Crystal record: KCaBrI2 (P21/m)

The starting structure is a calculated one from the Alexandria database (agm005000981).

Method
The geometry is from r2SCAN (our DFT code, 500 eV cutoff) under symmetry constraints. Values from the hybrid HSE06 (our DFT code) and PBEsol (our DFT code) follow a separate relaxation.

Computing times, on virtual CPUs of a shared AMD EPYC server
Method | k-points | One run
r2SCAN (our DFT code) | 3×6×3 | 89 s on 1 CPU
r2SCAN (VASP) | 3×6×3 | not given
PBEsol (our DFT code) | 3×6×3 | 55 s on 1 CPU
r2SCAN+D3(BJ) (our DFT code) | 3×6×3 | 54 s on 1 CPU
SCAN+rVV10 (VASP) | 3×6×3 | not given
HSE06 (our DFT code) | 3×6×3 | 65 s on 4 CPUs
HISS+SOC (our DFT code) | 2×4×2 | 3.1 min on 6 CPUs
One run is the wall time to compute the 10-atom cell from scratch, at fixed geometry with those k-points, plus any analysis of its bands, orbitals and charges, which differs between methods. Semilocal runs correct the energies, forces and stresses of HISS+SOC (our DFT code) for a coarse k-mesh, and a single run's time leaves them out.

Spin-orbit coupling is left out of the properties listed below, though the crystal holds I. The formation energy's elemental references include the Br2 molecule and the I2 molecule.

Structure
data_KCaBrI2
_symmetry_space_group_name_H-M 'P21/m'
_symmetry_Int_Tables_number 11
_cell_length_a 8.966
_cell_length_b 4.642
_cell_length_c 10.26
_cell_angle_alpha 90
_cell_angle_beta 101.2
_cell_angle_gamma 90
loop_
_atom_site_label
_atom_site_fract_x
_atom_site_fract_y
_atom_site_fract_z
K1 0.1953 0.75 0.4062
Ca1 0.6572 0.25 0.165
Br1 0.0462 0.75 0.6872
I1 0.4195 0.25 0.6469
I2 0.3013 0.25 0.0361

Properties
Property | r2SCAN | HSE06 | PBEsol
Band gap (eV) | 4.40 | 5.15 | 3.76
Formation energy (eV/atom) | −2.040 | −1.907 | −1.841
Volume per atom (Å³) | 41.89 | 44.06 | 40.03
Bulk modulus (GPa) | n/a | n/a | 8
Harmonic-mean electron mass (m_e) | 0.788 | n/a | 0.746
Harmonic-mean hole mass (m_e) | 1.53 | n/a | 1.38

In r2SCAN the gap is nearly direct; the valence edge is mainly I p; the conduction edge is mainly Ca d.

Stability
At 0 K, PBEsol finds no imaginary vibration at the zone centre, though the machine-learned potential PET-MAD-S 1.6 finds almost no stiffness against one strain.